Ca2PtGaN (P4/mmm)

This crystal was derived from Ca2IrInN (P4/mmm) by replacing In by Ga, then replacing Ir by Pt.

r2SCAN: meta-GGA DFT (our DFT code), gave the structure
HSE06: hybrid DFT (our DFT code), relaxed for itself
PBEsol: plane-wave DFT (our DFT code), relaxed for itself
HSE12+SOC: hybrid DFT (our DFT code), relaxed for itself

Computing times, on virtual CPUs of a shared AMD EPYC server
Method | k-points | One run
r2SCAN (our DFT code) | 8×8×10 | 43 s on 1 CPU
r2SCAN (VASP) | 8×8×10 | not given
PBEsol (our DFT code) | 8×8×10 | 24 s on 1 CPU
r2SCAN+SOC (our DFT code) | 8×8×10 | 91 s on 1 CPU
HSE06 (our DFT code) | 7×7×8 | 49 s on 4 CPUs
HSE12+SOC (our DFT code) | 7×7×8 | 2.2 min on 12 CPUs
RPA@r2SCAN (VASP) | n/a | not given
One run is the wall time to compute the 5-atom cell from scratch, at fixed geometry with those k-points, plus any analysis of its bands, orbitals and charges, which differs between methods. The RPA's time for a cell covers about twenty starts of its program, on the primitive cell and several k-meshes, which count as one run.

HSE06 tends to make a metal's bands too wide and its moments too large, so a GGA is often nearer to measurement. HSE12+SOC tends to make a metal's bands too wide and its moments too large, so a GGA is often nearer to measurement. HSE12 is a refit of the screened hybrid HSE06, with more exact exchange. The density of states is a broadened average over interpolated bands, and can be 20% or more from the value at the Fermi level itself.

The crystal is tetragonal (P4/mmm). Its primitive cell in POSCAR format:
Ca2PtGaN
1.0
4.9725 0 0
0 4.9725 0
0 0 3.8914
N Ca Ga Pt
1 2 1 1
Direct
0 0 0.5
0 0.5 0.5
0.5 0 0.5
0.5 0.5 0
0 0 0

Property | r2SCAN | HSE06 | PBEsol | HSE12+SOC
Formation energy (eV/atom) | −0.604 | −0.484 | −0.582 | n/a
Volume per atom (Å³) | 19.24 | 19.07 | 18.76 | 19.11
Bulk modulus (GPa) | n/a | 75 | 76 | n/a
Density of states at E_F (states/eV per atom) | 0.66 | 0.49 | 0.65 | 0.31
Shear modulus (GPa) | n/a | 34 | 35 | n/a
Debye temperature from elasticity (K) | n/a | 291 | 294 | n/a
Highest phonon at Γ (cm⁻¹) | 733 | 625 | 760 | 666

It has no band gap in r2SCAN. It has none in HSE06 or HSE12+SOC either.

At 0 K, r2SCAN finds no imaginary vibration at the zone centre, though HSE06 finds it unstable, with imaginary vibration at the zone centre (down to 46i cm⁻¹). The RPA's numerical error is about 5 meV per atom in a crystal with a clear gap and 15 in one without, or at times three times that, so it doesn't resolve smaller differences. In RPA@r2SCAN (VASP), at the r2SCAN geometry, this crystal's formation energy from the elements is −0.456 eV/atom.